Relaxed structures: Mn3Si

A uniaxial stress strained Mn3Si along [111]. Positive strain is tensile. The atoms and the rest of the lattice relaxed, so that the only stress is the imposed one.

Mn3Si (Fm-3m), spin-polarized, relaxed in LDA (GPAW):
{"group": "Fm-3m", "cell": {"a": 5.502}, "sites": [["Mn", "4a", 0, 0, 0], ["Mn", "8c", 0.25, 0.25, 0.25], ["Si", "4b", 0, 0, 0.5]]}

Mn3Si (Fm-3m), -1% uniaxial strain along [111], spin-polarized, relaxed in PBEsol (VASP) (doubtful):
{"group": "R-3m", "cell": {"a": 3.945, "c": 9.544}, "sites": [["Mn", "3a", 0, 0, 0], ["Mn", "6c", 0, 0, 0.25], ["Si", "3b", 0, 0, 0.5]]}

Mn3Si (Fm-3m), -1% uniaxial strain along [111], spin-polarized, relaxed in LDA (GPAW):
{"group": "R-3m", "cell": {"a": 3.902, "c": 9.435}, "sites": [["Mn", "3a", 0, 0, 0], ["Mn", "6c", 0, 0, 0.2499], ["Si", "3b", 0, 0, 0.5]]}

Mn3Si (Fm-3m), -0.5% uniaxial strain along [111], spin-polarized, relaxed in PBEsol (VASP) (doubtful):
{"group": "R-3m", "cell": {"a": 3.94, "c": 9.592}, "sites": [["Mn", "3a", 0, 0, 0], ["Mn", "6c", 0, 0, 0.25], ["Si", "3b", 0, 0, 0.5]]}

Mn3Si (Fm-3m), -0.5% uniaxial strain along [111], spin-polarized, relaxed in LDA (GPAW):
{"group": "R-3m", "cell": {"a": 3.896, "c": 9.483}, "sites": [["Mn", "3a", 0, 0, 0], ["Mn", "6c", 0, 0, 0.25], ["Si", "3b", 0, 0, 0.5]]}

Mn3Si (Fm-3m), +0.5% uniaxial strain along [111], spin-polarized, relaxed in PBEsol (VASP) (doubtful):
{"group": "R-3m", "cell": {"a": 3.931, "c": 9.688}, "sites": [["Mn", "3a", 0, 0, 0], ["Mn", "6c", 0, 0, 0.25], ["Si", "3b", 0, 0, 0.5]]}

Mn3Si (Fm-3m), +0.5% uniaxial strain along [111], spin-polarized, relaxed in LDA (GPAW):
{"group": "R-3m", "cell": {"a": 3.885, "c": 9.578}, "sites": [["Mn", "3a", 0, 0, 0], ["Mn", "6c", 0, 0, 0.25], ["Si", "3b", 0, 0, 0.5]]}

Mn3Si (Fm-3m), +1% uniaxial strain along [111], spin-polarized, relaxed in PBEsol (VASP) (doubtful):
{"group": "R-3m", "cell": {"a": 3.926, "c": 9.736}, "sites": [["Mn", "3a", 0, 0, 0], ["Mn", "6c", 0, 0, 0.2499], ["Si", "3b", 0, 0, 0.5]]}

Mn3Si (Fm-3m), +1% uniaxial strain along [111], spin-polarized, relaxed in LDA (GPAW):
{"group": "R-3m", "cell": {"a": 3.88, "c": 9.626}, "sites": [["Mn", "3a", 0, 0, 0], ["Mn", "6c", 0, 0, 0.2501], ["Si", "3b", 0, 0, 0.5]]}

Mn3Si (Fm-3m), +1% uniaxial strain along [111], other dimensions held, spin-polarized, relaxed in PBEsol (VASP) (doubtful):
{"group": "R-3m", "cell": {"a": 3.936, "c": 9.736}, "sites": [["Mn", "3a", 0, 0, 0], ["Mn", "6c", 0, 0, 0.2499], ["Si", "3b", 0, 0, 0.5]]}

Mn3Si (Fm-3m), +1% uniaxial strain along [111], other dimensions held, spin-polarized, relaxed in LDA (GPAW):
{"group": "R-3m", "cell": {"a": 3.891, "c": 9.626}, "sites": [["Mn", "3a", 0, 0, 0], ["Mn", "6c", 0, 0, 0.25], ["Si", "3b", 0, 0, 0.5]]}
